Relaxed structures: LiNbO3

Biaxial strain was applied to LiNbO3 in the (11-20) plane. Positive strain is tensile. The atoms and the rest of the lattice relaxed, so that the only stress is the imposed one.

LiNbO3 (R-3c), +0.5% biaxial strain in the (11-20) plane, relaxed in PBE (Quantum ESPRESSO):
{"group": "C2/c", "cell": {"a": 9.094, "b": 5.209, "c": 5.527, "beta": 123.26}, "sites": [["Li", "4e", 0, 0.2503, 0.75], ["Nb", "4d", 0.25, 0.25, 0.5], ["O", "4e", 0, 0.1318, 0.25], ["O", "8f", 0.1907, 0.4402, 0.7501]]}

LiNbO3 (R-3c), +1% biaxial strain in the (11-20) plane, relaxed in PBE (Quantum ESPRESSO):
{"group": "C2/c", "cell": {"a": 9.139, "b": 5.193, "c": 5.554, "beta": 123.26}, "sites": [["Li", "4e", 0, 0.2506, 0.75], ["Nb", "4d", 0.25, 0.25, 0.5], ["O", "4e", 0, 0.1333, 0.25], ["O", "8f", 0.1914, 0.4402, 0.7502]]}

LiNbO3 (R-3c), +1.5% biaxial strain in the (11-20) plane, relaxed in PBE (Quantum ESPRESSO):
{"group": "C2/c", "cell": {"a": 9.184, "b": 5.178, "c": 5.582, "beta": 123.26}, "sites": [["Li", "4e", 0, 0.2508, 0.75], ["Nb", "4d", 0.25, 0.25, 0.5], ["O", "4e", 0, 0.1348, 0.25], ["O", "8f", 0.192, 0.4402, 0.7503]]}

LiNbO3 (R-3c), +1.5% biaxial strain in the (11-20) plane, other dimensions held, relaxed in PBE (Quantum ESPRESSO):
{"group": "C2/c", "cell": {"a": 9.184, "b": 5.224, "c": 5.582, "beta": 123.26}, "sites": [["Li", "4e", 0, 0.2503, 0.75], ["Nb", "4d", 0.25, 0.25, 0.5], ["O", "4e", 0, 0.1361, 0.25], ["O", "8f", 0.1929, 0.4418, 0.7502]]}
